Crystal record: SrPdAgAsSb (P4/nmm)

This crystal was derived from SrPdCuAsSb (P4/nmm) by replacing Cu by Ag.

How was it computed?
Our DFT code relaxed the cell in r2SCAN, with our DFT code's soft PAW datasets, plane waves to 500 eV, Gaussian smearing of 0.1 eV. A copy was also relaxed with PBEsol (our DFT code) and the machine-learned potential MACE-MPA-0.

Computing times, on virtual CPUs of a shared AMD EPYC server
Method | k-points | One run
r2SCAN (our DFT code) | 8×8×3 | 79 s on 1 CPU
r2SCAN (VASP) | 8×8×3 | not given
PBEsol (our DFT code) | 8×8×3 | 41 s on 1 CPU
MS-B86bl (VASP) | 8×8×3 | not given
r2SCAN+SOC (our DFT code) | 8×8×3 | 83 s on 2 CPUs
HSE06 (our DFT code) | 8×8×3 | 1.8 min on 8 CPUs
MACE-MPA-0 | n/a | under 1 s on 1 CPU
One run is the wall time to compute the 10-atom cell from scratch, at fixed geometry with those k-points, plus any analysis of its bands, orbitals and charges, which differs between methods.

The density of states is a broadened average over interpolated bands, and can be 20% or more from the value at the Fermi level itself.

Where are the atoms?
The crystal is tetragonal (P4/nmm). Its primitive cell in POSCAR format:
SrPdAgAsSb
1.0
4.71 0 0
0 4.71 0
0 0 10.4177
Ag As Sr Pd Sb
2 2 2 2 2
Direct
0.5 0 0.6162
0 0.5 0.3838
0 0 0.5
0.5 0.5 0.5
0.5 0 0.2582
0 0.5 0.7418
0 0 0
0.5 0.5 0
0.5 0 0.8772
0 0.5 0.1228

What does the calculation predict?
Formation energy (eV/atom): r2SCAN gives −0.631, PBEsol gives −0.594, MACE-MPA-0 gives −0.579
Volume per atom (Å³): r2SCAN gives 23.11, PBEsol gives 22.37, MACE-MPA-0 gives 23.82
Density of states at E_F (states/eV per atom): r2SCAN gives 0.41, PBEsol gives 0.39
Highest phonon at Γ (cm⁻¹): PBEsol gives 191, MACE-MPA-0 gives 155

It has no band gap in r2SCAN. It has none in HSE06 either.

What is known of its stability?
At 0 K, PBEsol finds a vibration that is very soft or unstable.